Relaxed structures: Mo3ReS8

In Mo3ReS8, every S atom was replaced by Se or Te. Each began in the structure of Mo3ReS8, and the atoms and the lattice relaxed within its symmetry.

Mo3ReS8 (Pmm2), relaxed in r2SCAN+rVV10 (VASP):
{"group": "Pmm2", "cell": {"a": 3.166, "b": 12.374, "c": 5.508}, "sites": [["Mo", "1a", 0, 0, 0.8337], ["Mo", "1b", 0, 0.5, 0.1842], ["Mo", "1c", 0.5, 0, 0.334], ["Re", "1d", 0.5, 0.5, 0.6485], ["S", "2g", 0, 0.1258, 0.1668], ["S", "2g", 0, 0.379, 0.8333], ["S", "2h", 0.5, 0.1259, 0.667], ["S", "2h", 0.5, 0.3703, 0.3327]]}

Mo3ReSe8 (Pmm2), relaxed in r2SCAN+rVV10 (VASP):
{"group": "Pmm2", "cell": {"a": 3.291, "b": 13.096, "c": 5.742}, "sites": [["Mo", "1a", 0, 0, 0.8338], ["Mo", "1b", 0, 0.5, 0.1904], ["Mo", "1c", 0.5, 0, 0.3345], ["Re", "1d", 0.5, 0.5, 0.6414], ["Se", "2g", 0, 0.1268, 0.1668], ["Se", "2g", 0, 0.3797, 0.8338], ["Se", "2h", 0.5, 0.1271, 0.6673], ["Se", "2h", 0.5, 0.3672, 0.332]]}

Mo3ReSe8 (Pmm2), relaxed in rev-vdW-DF2 (VASP):
{"group": "Pmm2", "cell": {"a": 3.279, "b": 13.036, "c": 5.72}, "sites": [["Mo", "1a", 0, 0, 0.834], ["Mo", "1b", 0, 0.5, 0.1904], ["Mo", "1c", 0.5, 0, 0.3351], ["Re", "1d", 0.5, 0.5, 0.6406], ["Se", "2g", 0, 0.1289, 0.167], ["Se", "2g", 0, 0.3771, 0.8341], ["Se", "2h", 0.5, 0.1293, 0.6676], ["Se", "2h", 0.5, 0.3642, 0.3312]]}

Mo3ReTe8 (Pmm2), relaxed in rev-vdW-DF2 (VASP):
{"group": "Pmm2", "cell": {"a": 3.487, "b": 14.184, "c": 6.144}, "sites": [["Mo", "1a", 0, 0, 0.8331], ["Mo", "1b", 0, 0.5, 0.2091], ["Mo", "1c", 0.5, 0, 0.3365], ["Re", "1d", 0.5, 0.5, 0.6207], ["Te", "2g", 0, 0.1278, 0.1659], ["Te", "2g", 0, 0.3837, 0.8367], ["Te", "2h", 0.5, 0.1292, 0.6674], ["Te", "2h", 0.5, 0.3604, 0.3302]]}

Mo3ReSe8 (Pmm2), held on the lattice of Mo3ReS8, relaxed in r2SCAN+rVV10 (VASP):
{"group": "Pmm2", "cell": {"a": 3.167, "b": 12.361, "c": 5.509}, "sites": [["Mo", "1a", 0, 0, 0.8331], ["Mo", "1b", 0, 0.5, 0.186], ["Mo", "1c", 0.5, 0, 0.3351], ["Re", "1d", 0.5, 0.5, 0.6461], ["Se", "2g", 0, 0.1364, 0.1665], ["Se", "2g", 0, 0.3679, 0.8345], ["Se", "2h", 0.5, 0.1371, 0.6676], ["Se", "2h", 0.5, 0.3573, 0.3313]]}

Mo3ReSe8 (Pmm2), held on the lattice of Mo3ReS8, relaxed in rev-vdW-DF2 (VASP):
{"group": "Pmm2", "cell": {"a": 3.154, "b": 12.304, "c": 5.488}, "sites": [["Mo", "1a", 0, 0, 0.8327], ["Mo", "1b", 0, 0.5, 0.1825], ["Mo", "1c", 0.5, 0, 0.335], ["Re", "1d", 0.5, 0.5, 0.65], ["Se", "2g", 0, 0.1387, 0.1661], ["Se", "2g", 0, 0.364, 0.8347], ["Se", "2h", 0.5, 0.1395, 0.6673], ["Se", "2h", 0.5, 0.3555, 0.3318]]}
